Relaxed structures: TaWS3Te

The amount of Cl in TaWS3Te was varied, by putting it in place of one S atom (site 3 of 3) in cells of 24 and 12 atoms. In each cell the atoms and the lattice relaxed.

Cl substituting for S (site 3 of 3) in TaWS3Te (P3m1), 8.33% Cl, relaxed in rev-vdW-DF2 (Quantum ESPRESSO):
{"group": "P3m1", "cell": {"a": 6.666, "c": 12.688}, "sites": [["Cl", "1a", 0, 0, 0.8812], ["S", "1a", 0, 0, 0.6393], ["S", "1c", "2/3", "1/3", 0.1159], ["S", "3d", 0.1669, 0.3338, 0.116], ["S", "3d", 0.5002, 0.0003, 0.6299], ["S", "3d", 0.5012, 0.0024, 0.879], ["Ta", "1c", "2/3", "1/3", 0.7542], ["Ta", "3d", 0.1744, 0.3487, 0.7544], ["Te", "1c", "2/3", "1/3", 0.3855], ["Te", "3d", 0.1665, 0.333, 0.3857], ["W", "1a", 0, 0, 0.2321], ["W", "3d", 0.0001, 0.5, 0.2323]]}

Cl substituting for S (site 3 of 3) in TaWS3Te (P3m1), 16.7% Cl, relaxed in rev-vdW-DF2 (Quantum ESPRESSO):
12
Lattice="3.3208 0 0 -1.6604 2.8759 0 0 0 25.4419" pbc="T T T"
S 0 0 1.424
W 1.66 0.959 2.905
Te 0 0 4.855
S 1.66 0.959 8.039
Ta 0 0 9.584
Cl 1.66 0.959 11.245
S 0 0 14.227
W 1.66 0.959 15.719
Te 0 0 17.668
S 1.66 0.959 20.761
Ta 0 0 22.331
S 1.66 0.959 23.893
